Relaxed structures: Ta2Mo2S5Se3

Biaxial strain was applied to Ta2Mo2S5Se3 in the (001) plane. Positive strain is tensile. Indices refer to the conventional cell of the ordered crystal (Pm). The atoms and the rest of the lattice relaxed, so that the only stress is the imposed one.

Ta2Mo2S5Se3 (Pm), -1% biaxial strain in the (001) plane, relaxed in PBE+D3(BJ) (VASP):
{"group": "Pm", "cell": {"a": 5.616, "b": 3.245, "c": 12.283, "beta": 90.67}, "sites": [["Mo", "1a", 0.3269, 0, 0.7515], ["Mo", "1a", 0.676, 0, 0.2456], ["S", "1a", 0.3398, 0, 0.1204], ["S", "1a", 0.6552, 0, 0.6266], ["S", "1b", 0.1682, 0.5, 0.8765], ["S", "1b", 0.8305, 0.5, 0.1189], ["S", "1b", 0.8379, 0.5, 0.3722], ["Se", "1a", 0.3476, 0, 0.3865], ["Se", "1a", 0.6598, 0, 0.8941], ["Se", "1b", 0.1617, 0.5, 0.611], ["Ta", "1b", 0.1687, 0.5, 0.2448], ["Ta", "1b", 0.8278, 0.5, 0.7519]]}

Ta2Mo2S5Se3 (Pm), -0.5% biaxial strain in the (001) plane, relaxed in PBE+D3(BJ) (VASP):
{"group": "Pm", "cell": {"a": 5.644, "b": 3.261, "c": 12.265, "beta": 90.68}, "sites": [["Mo", "1a", 0.3267, 0, 0.7514], ["Mo", "1a", 0.6764, 0, 0.2456], ["S", "1a", 0.34, 0, 0.1209], ["S", "1a", 0.655, 0, 0.6271], ["S", "1b", 0.168, 0.5, 0.8761], ["S", "1b", 0.8305, 0.5, 0.1191], ["S", "1b", 0.838, 0.5, 0.372], ["Se", "1a", 0.3478, 0, 0.3862], ["Se", "1a", 0.6596, 0, 0.8938], ["Se", "1b", 0.1617, 0.5, 0.6112], ["Ta", "1b", 0.1686, 0.5, 0.2448], ["Ta", "1b", 0.8276, 0.5, 0.7518]]}

Ta2Mo2S5Se3 (Pm), +0.5% biaxial strain in the (001) plane, relaxed in PBE+D3(BJ) (VASP):
{"group": "Pm", "cell": {"a": 5.701, "b": 3.294, "c": 12.231, "beta": 90.69}, "sites": [["Mo", "1a", 0.3268, 0, 0.7513], ["Mo", "1a", 0.6767, 0, 0.2456], ["S", "1a", 0.3404, 0, 0.1218], ["S", "1a", 0.6548, 0, 0.6278], ["S", "1b", 0.1677, 0.5, 0.8751], ["S", "1b", 0.8304, 0.5, 0.1198], ["S", "1b", 0.8383, 0.5, 0.3714], ["Se", "1a", 0.348, 0, 0.3856], ["Se", "1a", 0.6594, 0, 0.8932], ["Se", "1b", 0.1618, 0.5, 0.6118], ["Ta", "1b", 0.1686, 0.5, 0.2447], ["Ta", "1b", 0.827, 0.5, 0.7518]]}

Ta2Mo2S5Se3 (Pm), +1% biaxial strain in the (001) plane, relaxed in PBE+D3(BJ) (VASP):
{"group": "Pm", "cell": {"a": 5.729, "b": 3.31, "c": 12.215, "beta": 90.7}, "sites": [["Mo", "1a", 0.327, 0, 0.7513], ["Mo", "1a", 0.6769, 0, 0.2456], ["S", "1a", 0.3406, 0, 0.1222], ["S", "1a", 0.6545, 0, 0.6281], ["S", "1b", 0.1674, 0.5, 0.8746], ["S", "1b", 0.8305, 0.5, 0.1201], ["S", "1b", 0.8386, 0.5, 0.3711], ["Se", "1a", 0.3482, 0, 0.3854], ["Se", "1a", 0.6593, 0, 0.893], ["Se", "1b", 0.1617, 0.5, 0.6122], ["Ta", "1b", 0.1691, 0.5, 0.2447], ["Ta", "1b", 0.8262, 0.5, 0.7517]]}

Ta2Mo2S5Se3 (Pm), +1% biaxial strain in the (001) plane, other dimensions held, relaxed in PBE+D3(BJ) (VASP):
{"group": "Pm", "cell": {"a": 5.729, "b": 3.31, "c": 12.249, "beta": 90.69}, "sites": [["Mo", "1a", 0.3268, 0, 0.7512], ["Mo", "1a", 0.677, 0, 0.2456], ["S", "1a", 0.3408, 0, 0.1225], ["S", "1a", 0.6545, 0, 0.6284], ["S", "1b", 0.1672, 0.5, 0.8743], ["S", "1b", 0.8307, 0.5, 0.1204], ["S", "1b", 0.8387, 0.5, 0.3707], ["Se", "1a", 0.3483, 0, 0.3851], ["Se", "1a", 0.6591, 0, 0.8927], ["Se", "1b", 0.1616, 0.5, 0.6125], ["Ta", "1b", 0.1693, 0.5, 0.2447], ["Ta", "1b", 0.826, 0.5, 0.7518]]}
